Relaxed structures: Pu2O2S

A uniaxial stress strained Pu2O2S along [0001]. Positive strain is tensile. The atoms and the rest of the lattice relaxed, so that the only stress is the imposed one.

Pu2O2S (P-3m1), spin-polarized, relaxed in optPBE-vdW (VASP):
{"group": "P-3m1", "cell": {"a": 3.88, "c": 6.688}, "sites": [["O", "2d", "1/3", "2/3", 0.6284], ["Pu", "2d", "1/3", "2/3", 0.2759], ["S", "1a", 0, 0, 0]]}

Pu2O2S (P-3m1), spin-polarized, relaxed in HSE12s (our DFT code):
{"group": "P-3m1", "cell": {"a": 3.966, "c": 6.725}, "sites": [["O", "2d", "1/3", "2/3", 0.6275], ["Pu", "2d", "1/3", "2/3", 0.2797], ["S", "1a", 0, 0, 0]]}

Pu2O2S (P-3m1), spin-polarized, relaxed in HSE06 (VASP):
{"group": "P-3m1", "cell": {"a": 3.96, "c": 6.693}, "sites": [["O", "2d", "1/3", "2/3", 0.6282], ["Pu", "2d", "1/3", "2/3", 0.2784], ["S", "1a", 0, 0, 0]]}

Pu2O2S (P-3m1), +0.8% uniaxial strain along [0001], spin-polarized, relaxed in PBEsol (our DFT code):
{"group": "P-3m1", "cell": {"a": 3.803, "c": 6.594}, "sites": [["O", "2d", "1/3", "2/3", 0.6283], ["Pu", "2d", "1/3", "2/3", 0.2746], ["S", "1a", 0, 0, 0]]}

Pu2O2S (P-3m1), +0.8% uniaxial strain along [0001], spin-polarized, relaxed in optPBE-vdW (VASP):
{"group": "P-3m1", "cell": {"a": 3.871, "c": 6.742}, "sites": [["O", "2d", "1/3", "2/3", 0.6278], ["Pu", "2d", "1/3", "2/3", 0.2761], ["S", "1a", 0, 0, 0]]}

Pu2O2S (P-3m1), +0.8% uniaxial strain along [0001], spin-polarized, relaxed in r2SCAN (VASP):
{"group": "P-3m1", "cell": {"a": 3.907, "c": 6.731}, "sites": [["O", "2d", "1/3", "2/3", 0.6265], ["Pu", "2d", "1/3", "2/3", 0.2771], ["S", "1a", 0, 0, 0]]}

Pu2O2S (P-3m1), +0.8% uniaxial strain along [0001], spin-polarized, relaxed in HSE12s (our DFT code):
{"group": "P-3m1", "cell": {"a": 3.958, "c": 6.777}, "sites": [["O", "2d", "1/3", "2/3", 0.6269], ["Pu", "2d", "1/3", "2/3", 0.2801], ["S", "1a", 0, 0, 0]]}

Pu2O2S (P-3m1), +0.8% uniaxial strain along [0001], spin-polarized, relaxed in HSE06 (VASP):
{"group": "P-3m1", "cell": {"a": 3.952, "c": 6.745}, "sites": [["O", "2d", "1/3", "2/3", 0.6276], ["Pu", "2d", "1/3", "2/3", 0.2788], ["S", "1a", 0, 0, 0]]}

Pu2O2S (P-3m1), +1.6% uniaxial strain along [0001], spin-polarized, relaxed in PBEsol (our DFT code):
{"group": "P-3m1", "cell": {"a": 3.795, "c": 6.646}, "sites": [["O", "2d", "1/3", "2/3", 0.6277], ["Pu", "2d", "1/3", "2/3", 0.2749], ["S", "1a", 0, 0, 0]]}

Pu2O2S (P-3m1), +1.6% uniaxial strain along [0001], spin-polarized, relaxed in optPBE-vdW (VASP):
{"group": "P-3m1", "cell": {"a": 3.863, "c": 6.796}, "sites": [["O", "2d", "1/3", "2/3", 0.6272], ["Pu", "2d", "1/3", "2/3", 0.2763], ["S", "1a", 0, 0, 0]]}

Pu2O2S (P-3m1), +1.6% uniaxial strain along [0001], spin-polarized, relaxed in r2SCAN (VASP):
{"group": "P-3m1", "cell": {"a": 3.899, "c": 6.785}, "sites": [["O", "2d", "1/3", "2/3", 0.626], ["Pu", "2d", "1/3", "2/3", 0.2775], ["S", "1a", 0, 0, 0]]}

Pu2O2S (P-3m1), +1.6% uniaxial strain along [0001], spin-polarized, relaxed in HSE12s (our DFT code):
{"group": "P-3m1", "cell": {"a": 3.95, "c": 6.831}, "sites": [["O", "2d", "1/3", "2/3", 0.6263], ["Pu", "2d", "1/3", "2/3", 0.2805], ["S", "1a", 0, 0, 0]]}

Pu2O2S (P-3m1), +1.6% uniaxial strain along [0001], spin-polarized, relaxed in HSE06 (VASP):
{"group": "P-3m1", "cell": {"a": 3.944, "c": 6.799}, "sites": [["O", "2d", "1/3", "2/3", 0.627], ["Pu", "2d", "1/3", "2/3", 0.2792], ["S", "1a", 0, 0, 0]]}

Pu2O2S (P-3m1), +2.4% uniaxial strain along [0001], spin-polarized, relaxed in PBEsol (our DFT code):
{"group": "P-3m1", "cell": {"a": 3.787, "c": 6.699}, "sites": [["O", "2d", "1/3", "2/3", 0.6272], ["Pu", "2d", "1/3", "2/3", 0.2751], ["S", "1a", 0, 0, 0]]}

Pu2O2S (P-3m1), +2.4% uniaxial strain along [0001], spin-polarized, relaxed in optPBE-vdW (VASP):
{"group": "P-3m1", "cell": {"a": 3.855, "c": 6.849}, "sites": [["O", "2d", "1/3", "2/3", 0.6268], ["Pu", "2d", "1/3", "2/3", 0.2765], ["S", "1a", 0, 0, 0]]}

Pu2O2S (P-3m1), +2.4% uniaxial strain along [0001], spin-polarized, relaxed in r2SCAN (VASP):
{"group": "P-3m1", "cell": {"a": 3.892, "c": 6.838}, "sites": [["O", "2d", "1/3", "2/3", 0.6255], ["Pu", "2d", "1/3", "2/3", 0.2779], ["S", "1a", 0, 0, 0]]}

Pu2O2S (P-3m1), +2.4% uniaxial strain along [0001], spin-polarized, relaxed in HSE12s (our DFT code):
{"group": "P-3m1", "cell": {"a": 3.942, "c": 6.885}, "sites": [["O", "2d", "1/3", "2/3", 0.6258], ["Pu", "2d", "1/3", "2/3", 0.2809], ["S", "1a", 0, 0, 0]]}

Pu2O2S (P-3m1), +2.4% uniaxial strain along [0001], spin-polarized, relaxed in HSE06 (VASP):
{"group": "P-3m1", "cell": {"a": 3.936, "c": 6.852}, "sites": [["O", "2d", "1/3", "2/3", 0.6265], ["Pu", "2d", "1/3", "2/3", 0.2796], ["S", "1a", 0, 0, 0]]}

Pu2O2S (P-3m1), +2.4% uniaxial strain along [0001], other dimensions held, spin-polarized, relaxed in PBEsol (our DFT code):
{"group": "P-3m1", "cell": {"a": 3.811, "c": 6.699}, "sites": [["O", "2d", "1/3", "2/3", 0.6274], ["Pu", "2d", "1/3", "2/3", 0.276], ["S", "1a", 0, 0, 0]]}

Pu2O2S (P-3m1), +2.4% uniaxial strain along [0001], other dimensions held, spin-polarized, relaxed in optPBE-vdW (VASP):
{"group": "P-3m1", "cell": {"a": 3.88, "c": 6.849}, "sites": [["O", "2d", "1/3", "2/3", 0.6269], ["Pu", "2d", "1/3", "2/3", 0.2774], ["S", "1a", 0, 0, 0]]}

Pu2O2S (P-3m1), +2.4% uniaxial strain along [0001], other dimensions held, spin-polarized, relaxed in r2SCAN (VASP):
{"group": "P-3m1", "cell": {"a": 3.915, "c": 6.838}, "sites": [["O", "2d", "1/3", "2/3", 0.6256], ["Pu", "2d", "1/3", "2/3", 0.2786], ["S", "1a", 0, 0, 0]]}

Pu2O2S (P-3m1), +2.4% uniaxial strain along [0001], other dimensions held, spin-polarized, relaxed in HSE12s (our DFT code):
{"group": "P-3m1", "cell": {"a": 3.966, "c": 6.885}, "sites": [["O", "2d", "1/3", "2/3", 0.6257], ["Pu", "2d", "1/3", "2/3", 0.2815], ["S", "1a", 0, 0, 0]]}

Pu2O2S (P-3m1), +2.4% uniaxial strain along [0001], other dimensions held, spin-polarized, relaxed in HSE06 (VASP):
{"group": "P-3m1", "cell": {"a": 3.96, "c": 6.852}, "sites": [["O", "2d", "1/3", "2/3", 0.6264], ["Pu", "2d", "1/3", "2/3", 0.2803], ["S", "1a", 0, 0, 0]]}
